Relaxed structures: CdZnW2O8

The amount of F in CdZnW2O8 was varied, by putting it in place of one O atom (site 2 of 4) in cells of 24 and 12 atoms. In each cell the atoms and the lattice relaxed.

F substituting for O (site 2 of 4) in CdZnW2O8 (P2), 6.25% F, spin-polarized, relaxed in PBEsol (VASP):
24
Lattice="-4.7349 0.0393 -5.0277 4.9422 -0.0485 -5.1256 4.8921 -5.8763 -0.0532" pbc="T T T"
O 1.44 -2.095 -9.377
O 3.836 -3.7 -8.287
W 5.051 -4.841 -7.614
Zn 2.579 -1.832 -7.639
O 1.376 -3.659 -7.051
O 1.202 -0.616 -6.634
O 4.05 -5.311 -6.071
O -1.082 -2.14 -5.868
O 3.71 -2.128 -5.944
Cd 2.506 -3.988 -5.193
Cd 7.434 -4.017 -5.126
W 0.136 -1.045 -5.08
W 4.86 -1.068 -4.989
O 1.327 -2.161 -4.295
O 5.946 -5.32 -4.167
O 1.068 -5.268 -4.069
O 3.815 -0.707 -3.473
O -0.952 -0.622 -3.492
O 3.684 -3.66 -3.307
W 4.865 -4.839 -2.671
Zn 2.533 -2.015 -2.595
O 1.323 -3.608 -1.862
F 1.176 -0.685 -1.612
O 4.045 -5.339 -1.037

F substituting for O (site 2 of 4) in CdZnW2O8 (P2), 12.5% F, spin-polarized, relaxed in PBEsol (VASP):
12
Lattice="-4.8396 0.088 0.0927 0.1482 -0.0294 -5.1729 0.1067 -5.8006 -0.0337" pbc="T T T"
W 0.108 -1.031 -5.033
O -3.441 -2.035 -4.311
O -3.688 -5.154 -4.076
O -0.949 -0.655 -3.484
O -1.091 -3.602 -3.301
W 0.095 -4.763 -2.638
Zn -2.232 -1.943 -2.58
O -3.476 -3.547 -1.911
F -3.673 -0.606 -1.567
O -0.745 -5.249 -1.019
O -1.21 -2.08 -0.826
Cd -2.367 -3.876 -0.029
